Relaxed structures: TiH2

Films of TiH2 with (101) faces were cut to different thicknesses. Each has the bulk's composition, and bare surfaces. The in-plane lattice was held at the bulk's, and all atoms relaxed.

The (101) surface of TiH2 (I4/mmm), 5.1 Å film, relaxed in PBE (GPAW):
6
Lattice="3.0882 0.0005 0 -1.4288 2.7378 0 0 0 16.8215" pbc="T T F"
H 2.92 0.103 6.281
Ti 1.398 1.025 7.114
H -0.144 1.959 7.766
H 1.344 1.058 9.055
Ti -0.198 1.992 9.707
H 2.797 0.177 10.54

The (101) surface of TiH2 (I4/mmm), 7.6 Å film, relaxed in PBE (GPAW):
9
Lattice="3.0882 0.0005 0 -1.4288 2.7378 0 0 0 19.3692" pbc="T T F"
H -1.426 2.736 6.318
Ti 1.574 0.918 7.171
H 0.009 1.866 7.741
H 1.341 1.059 9.027
Ti -0.229 2.011 9.685
H 2.718 0.225 10.342
H -0.468 2.155 11.628
Ti 2.484 0.367 12.198
H 0.967 1.286 13.051

The (101) surface of TiH2 (I4/mmm), 10.2 Å film, relaxed in PBE (GPAW):
12
Lattice="3.0882 0.0005 0 -1.4288 2.7378 0 0 0 21.9168" pbc="T T F"
H 3.048 0.025 6.294
Ti 1.528 0.946 7.143
H -0.026 1.888 7.727
H 1.369 1.042 9.015
Ti -0.189 1.987 9.691
H 2.773 0.192 10.324
H -0.373 2.098 11.593
Ti 2.589 0.303 12.225
H 1.03 1.248 12.902
H 2.425 0.402 14.19
Ti 0.871 1.344 14.774
H -0.648 2.265 15.623

The (101) surface of TiH2 (I4/mmm), 12.7 Å film, relaxed in PBE (GPAW):
15
Lattice="3.0882 0.0005 0 -1.4288 2.7378 0 0 0 24.4645" pbc="T T F"
H 3.03 0.036 6.279
Ti 1.51 0.957 7.126
H -0.041 1.897 7.716
H 1.374 1.039 9.004
Ti -0.181 1.981 9.686
H 2.787 0.183 10.318
H -0.336 2.076 11.589
Ti 2.629 0.279 12.232
H 1.077 1.219 12.875
H 2.471 0.374 14.147
Ti 0.922 1.313 14.779
H -0.633 2.256 15.46
H 0.782 1.398 16.749
Ti -0.769 2.338 17.339
H 2.228 0.522 18.186
